Relaxed structures: GeCrTe3

In a sheet of GeCrTe3, a fraction x of the Ge atoms was replaced by Sn. Every composition used one cell of 10 atoms with 2 of these sites, and the atoms and the in-plane lattice relaxed.

A sheet of SnGeCr2Te6, spin-polarized, relaxed in PBEsol (GPAW):
10
Lattice="6.8642 0 0 -3.4321 5.9446 0 0 0 16.4506" pbc="T T F"
Te 4.111 0 6.536
Te 1.376 2.384 6.536
Te -2.056 3.561 6.536
Sn 0 0 6.852
Cr 3.432 1.982 8.271
Cr 0 3.963 8.271
Ge 0 0 9.419
Te 2.554 0 9.944
Te -1.277 2.212 9.944
Te 2.155 3.733 9.944
